Relaxed structures: ScInN2

Films of ScInN2 with (010) faces were cut to different thicknesses. Each has the bulk's composition, and bare surfaces. The in-plane lattice was held at the bulk's, and all atoms relaxed.

ScInN2 (Pmmn), relaxed in PBEsol (Quantum ESPRESSO):
{"group": "Pmmn", "origin": 2, "cell": {"a": 3.243, "b": 4.571, "c": 6.404}, "sites": [["In", "2a", 0.25, 0.25, 0.3692], ["N", "2b", 0.25, 0.75, 0.3716], ["N", "2b", 0.25, 0.75, 0.8927], ["Sc", "2a", 0.25, 0.25, 0.8756]]}

The (010) surface of ScInN2 (Pmmn), 4.6 Å film, relaxed in PBEsol (Quantum ESPRESSO):
8
Lattice="6.4042 0 0 0 3.2433 0 0 0 15.2865" pbc="T T F"
N 4.018 1.622 6.437
In 2.384 0 6.525
Sc 5.563 0 6.571
N 0.715 1.622 6.59
N 5.69 0 8.697
Sc 0.841 1.622 8.716
N 2.387 0 8.849
In 4.021 1.622 8.761

The (010) surface of ScInN2 (Pmmn), 6.9 Å film, relaxed in PBEsol (Quantum ESPRESSO):
12
Lattice="6.4042 0 0 0 3.2433 0 0 0 17.573" pbc="T T F"
In 2.368 0 6.49
N 0.688 1.622 6.545
N 4.01 1.622 6.481
Sc 5.6 0 6.61
N 2.365 0 8.787
N 5.715 0 8.787
Sc 0.874 1.622 8.787
In 4.013 1.622 8.787
Sc 5.6 0 10.963
N 0.688 1.622 11.028
In 2.368 0 11.083
N 4.01 1.622 11.092

The (010) surface of ScInN2 (Pmmn), 9.1 Å film, relaxed in PBEsol (Quantum ESPRESSO):
16
Lattice="6.4042 0 0 0 3.2433 0 0 0 19.8596" pbc="T T F"
In 2.374 0 6.499
N 4.011 1.622 6.471
Sc 5.617 0 6.603
N 0.705 1.622 6.561
N 2.37 0 8.816
N 5.724 0 8.756
Sc 0.844 1.622 8.805
In 4.026 1.622 8.759
N 4.034 1.622 11.043
In 2.379 0 11.1
Sc 5.561 0 11.055
N 0.68 1.622 11.104
N 5.7 0 13.299
Sc 0.787 1.622 13.256
N 2.393 0 13.389
In 4.03 1.622 13.361
